Monoclinic RuCu5Ni2 from first principles

RuCu5Ni2 was built from RuCo5Ni2 (Pm; itself made from Co by substitution) by replacing Co by Cu.

How was it computed?
Structure relaxed by r2SCAN in the program VASP. Relaxed separately: PBEsol (VASP) and the machine-learned potential SevenNet-0.

Computing times, on virtual CPUs of a shared Intel Xeon server
Method | k-points | One run
r2SCAN (VASP) | 8×14×5 | not given
r2SCAN (GPAW) | 8×14×5 | 9.2 min on 8 CPUs
PBEsol (VASP) | 8×14×5 | not given
SevenNet-0 | n/a | under 1 s on 1 CPU
One run is the wall time to compute the 8-atom cell from scratch, at fixed geometry with those k-points, plus any analysis of its bands, orbitals and charges, which differs between methods.

The properties listed below are for a state with no moment on Ni. The density of states is a broadened average over interpolated bands, and can be 20% or more from the value at the Fermi level itself.

Where are the atoms?
{"space_group": "Pm (No. 6)", "abc_angstrom": [4.475, 2.478, 8.356], "angles": [90, 90.78, 90], "sites": [["Cu", "1b", 0.1712, 0.5, 0.37], ["Cu", "1a", 0.6442, 0, 0.8832], ["Cu", "1a", 0.3439, 0, 0.6259], ["Cu", "1a", 0.6736, 0, 0.366], ["Cu", "1a", 0.3377, 0, 0.124], ["Ni", "1b", 0.1435, 0.5, 0.8801], ["Ni", "1b", 0.8425, 0.5, 0.1228], ["Ru", "1b", 0.8433, 0.5, 0.6279]]}

What does the calculation predict?
Property | Method and value
Formation energy (eV/atom) | r2SCAN gives 0.144, PBEsol gives 0.133, SevenNet-0 gives 0.093
Volume per atom (Å³) | r2SCAN gives 11.58, PBEsol gives 11.44, SevenNet-0 gives 11.94
Bulk modulus (GPa) | SevenNet-0 gives 172
Density of states at E_F (states/eV per atom) | r2SCAN gives 0.77, PBEsol gives 0.85

It has no band gap in r2SCAN, and the states at the Fermi level are mainly Ni d, Ru d and Cu d.

What is known of its stability?
At 0 K, SevenNet-0 finds no imaginary vibration in a supercell of 64 atoms. In r2SCAN it is unstable against its elements.